Computed properties of MgSc2GeO6 (R3)

MgSc2GeO6 was derived from MgSc2SnO6 (R3) by replacing Sn by Ge.

The geometry is from r2SCAN (our DFT code, 500 eV cutoff) under symmetry constraints. Single-point runs followed with G0W0@HSE06 (VASP). Values from PBEsol (our DFT code) follow a separate relaxation.

Computing times, on virtual CPUs of a shared AMD EPYC server
Method | k-points | One run
r2SCAN (our DFT code) | 6×6×6 | 50 s on 1 CPU
PBEsol (our DFT code) | 6×6×6 | 29 s on 1 CPU
r2SCAN+D3(BJ)-ATM (our DFT code) | 6×6×6 | 35 s on 1 CPU
MGGAC (VASP) | 6×6×6 | not given
HISS (our DFT code) | 3×3×3 | 46 s on 1 CPU
HSE06 (our DFT code) | 3×3×3 | 36 s on 1 CPU
G0W0@HSE06 (VASP) | 3×3×3 | not given
evGW0@r2SCAN (VASP) | 3×3×3 | not given
G0W0+BSE (VASP) | 5×5×5 | not given
One run is the wall time to compute the 10-atom cell from scratch, at fixed geometry with those k-points, plus any analysis of its bands, orbitals and charges, which differs between methods. The time of a method with +BSE in its name includes its semilocal bands and screening, but not the run whose gap it borrows.

The G0W0@HSE06 gap is rough, as its basis and k-mesh aren't fully converged.

The crystal is trigonal (R3). Its primitive cell in POSCAR format:
MgSc2GeO6
1.0
2.5848 1.4923 4.5752
-2.5848 1.4923 4.5752
0 -2.9846 4.5752
O Mg Sc Ge
6 1 2 1
Direct
0.1199 0.6935 0.3843
0.6935 0.3843 0.1199
0.3843 0.1199 0.6935
0.2256 0.6004 0.8533
0.6004 0.8533 0.2256
0.8533 0.2256 0.6004
0.0004 0.0004 0.0004
0.7853 0.7853 0.7853
0.2834 0.2834 0.2834
0.4921 0.4921 0.4921

Band gap (eV): r2SCAN gives 5.10, G0W0@HSE06 gives 7.35, PBEsol gives 4.36
Formation energy (eV/atom): r2SCAN gives −3.055, PBEsol gives −2.881
Volume per atom (Å³): r2SCAN gives 10.59, PBEsol gives 10.57
Mean static permittivity: r2SCAN gives 14.6, PBEsol gives 15.5
Bulk modulus (GPa): PBEsol gives 167
Harmonic-mean electron mass (m_e): r2SCAN gives 0.966, PBEsol gives 0.781

In r2SCAN the gap is indirect; the valence edge is mainly O p. The self-consistent evGW0@r2SCAN in the program VASP gives a band gap of 7.22 eV. Excitons were added by the Bethe-Salpeter equation (G0W0+BSE, in VASP), on PBEsol bands moved rigidly to the gap of G0W0@HSE06. In tests, such excitons' binding energies lay up to 35% above those of published calculations. The ions are held still. In a polar crystal their screening weakens the real binding, at times severalfold if it is well under 1 eV. The equation's k-mesh and limited bands can put its refractive index 5% off, or 10% near the absorption edge. Too narrow a borrowed gap puts the excitons too low by as much, and an index too high. In G0W0+BSE, the lowest direct exciton's binding energy is 0.74 eV, the lowest bright exciton's energy is 6.68 eV and the mean refractive index at 589 nm is 1.99. The binding energy counts from the smallest direct gap, and that exciton is bright.

At 0 K, r2SCAN finds no imaginary vibration at the zone centre.